Computed properties of BaZnSnSi2 (I-4m2)

BaZnSnSi2 was modelled from BaZnAlSi2 (I-4m2) by replacing Al by Sn.

The DFT code relaxed the cell in r2SCAN, with the DFT code's soft PAW datasets, plane waves to 500 eV, Gaussian smearing of 0.1 eV. A copy was also relaxed with PBEsol.

Computing times, on virtual CPUs of a shared AMD EPYC server
Method | k-points | One run
r2SCAN | 9×9×9 | 59 s on 1 CPU
PBEsol | 9×9×9 | 37 s on 1 CPU
r2SCAN+SOC | 9×9×9 | 2.2 min on 1 CPU
HSE06 | 7×7×7 | 49 s on 4 CPUs
HSE03 | 7×7×7 | 53 s on 4 CPUs
One run is the wall time to compute the 5-atom cell from scratch, at fixed geometry with those k-points, plus any analysis of its bands, orbitals and charges, which differs between methods.

The plasma energy is the unscreened one, from the bands' slopes on the Fermi surface, which was sampled on a fine grid of its own, and not on the k-mesh. It is not the plasmon's energy, which is shifted by transitions between bands. Among metals that have been measured, Drude fits to optical data mostly come within 10% of such values for simple and noble metals. They are up to about 40% lower for transition metals and their compounds, and lower still for strongly correlated ones. The mean over directions is a root mean square, and can be far from the value in any one direction: here the values in the basal plane and along c differ by a factor of up to 3.7. The resistivity is only the part that phonons cause in a perfect, ordered crystal, by the Boltzmann equation with harmonic phonons and no thermal expansion. In tests, half of 74 compounds measured 1.1 to 2 times r2SCAN's value, or 1.2 to 2.1 times PBEsol's, in part from their defects. A quarter measured more, carbides often several times as much, and a few about a third less than was computed. The mean over directions is the inverse of the mean conductivity, and is near a polycrystal's value.

The crystal is tetragonal (I-4m2). Its primitive cell in POSCAR format:
BaZnSnSi2
1.0
0 -4.9299 0
-4.9299 0 0
2.465 -2.465 -4.8416
Sn Si Zn Ba
1 2 1 1
Direct
0.75 0.75 0.5
0.3749 0.6251 0.2503
0.6251 0.3749 0.7497
0.25 0.25 0.5
0 0 0

At 0 K, r2SCAN finds no imaginary vibration in a supercell of 135 atoms.

Property | Method and value
Formation energy (eV/atom) | r2SCAN gives −0.164, PBEsol gives −0.207
Volume per atom (Å³) | r2SCAN gives 23.53, PBEsol gives 22.74
Resistivity from phonons at 300 K (mean over directions), in μΩ cm | r2SCAN gives 42.4, PBEsol gives 37.8
Drude plasma energy (mean over directions), in eV | r2SCAN gives 4.59, PBEsol gives 4.62

It has no band gap in r2SCAN. It has none in HSE06 or HSE03 either.